Crystal record: K2LiMn3F12 (C2/m)

The starting structure is that of Cs2LiCr3F12 (R-3m), with Cr replaced by Mn, and Cs replaced by K.

VASP relaxed the atoms and the lattice in PBE+U, with PBE PAW potentials (Li_sv, F, K_sv, Mn_pv), a 520 eV cutoff, Gaussian smearing of 0.05 eV, U = 3.9 eV on Mn d and 4×4×4 k-points along the computed cell's own vectors. r2SCAN was run once at that geometry, with no U, from the same starting spins. The spins are collinear and spin–orbit coupling is left out, so no moment has an orbital part. An atom's moment is the part within a sphere round it, so the atoms' moments needn't add up to the cell's. In a test, such moments on V to Ni lay typically 0.2 to 0.4 μB from measured ordered moments. In a test, a search of spin orders like the one below ended with antiparallel spins for three in four known antiferromagnets, and with parallel ones for seven in eight ferromagnets.

Computing times, on virtual CPUs of a shared server
Method | k-points | Work | Runs | Total CPU time
PBE+U (VASP) | 4×4×4 | 1 cell of 18 atoms, relaxed | 7 | 3.6 h
r2SCAN (VASP) | 4×4×4 | 1 cell of 18 atoms, fixed geometry | 1 | 1.7 h
A total includes any relaxation, mostly from another method's geometry, and further runs for band edges, spin states, other properties or references, whose cells and meshes can differ.

A machine-learned potential finds that the relaxed structure, once disturbed, distorts and gains about 13 meV per atom or more. The PBE+U formation energy is against the pure elements, each relaxed by the same method but with no U on Mn. It includes the fitted corrections of Wang et al. (2021) that the Materials Project uses: −0.462 eV for each F and −1.668 eV for each Mn. In a test on known compounds, such values lay typically 0.05 eV per atom from measured enthalpies, and over 0.18 in one case of ten. It doesn't show whether the crystal is stable against other compounds.

Net spin moment of the 18-atom cell: PBE+U gives 4.00 μB, r2SCAN gives 4.00 μB
Formation energy: PBE+U gives −2.929 eV/atom
Volume: PBE+U gives 15.51 Å³ per atom

In PBE+U the state given has antiparallel spins that don't cancel, and a gap at the computed k-points. Its spins started with sizes of 5 μB on Mn. The crystal was first relaxed from a start with parallel spins, and one other pattern of signs was then tried at that geometry. That lay 4 meV per atom of Mn below the first state, so it was relaxed in its turn and is the one given. The first had parallel spins, with a net moment of 12.00 μB for this cell. So small a difference leaves the true order open. The relaxation kept the symmetry of the atoms and their starting spins. Any distortions of under 0.02 Å were then averaged out. The crystal started in the space group R-3m and ended in C2/m. That change may belong to this one state at 0 K, and need not be seen in a sample.

The crystal is monoclinic, C2/m (No. 12), with a = 12.202 Å, b = 7.508 Å, c = 7.138 Å, β = 121.4°. These and the sites are of the conventional cell, and the computed one has 18 atoms.

Element | Site | Position | Spin moment in PBE+U (μB) | Spin moment in r2SCAN (μB)
Li | 2a | 0, 0, 0 | 0.00 | 0.00
F | 8j | 0.1303, 0.1930, 0.6744 | 0.00 | 0.00
F | 8j | 0.1280, 0.2009, 0.0701 | −0.01 | 0.01
F | 4i | 0.0675, 0, 0.3222 | 0.01 | −0.01
F | 4i | 0.3198, 0, 0.0651 | 0.03 | 0.05
K | 4i | 0.3486, 0, 0.6370 | 0.00 | 0.00
Mn | 4e | 1/4, 1/4, 0 | 3.83 | 3.74
Mn | 2c | 0, 0, 1/2 | −3.81 | −3.71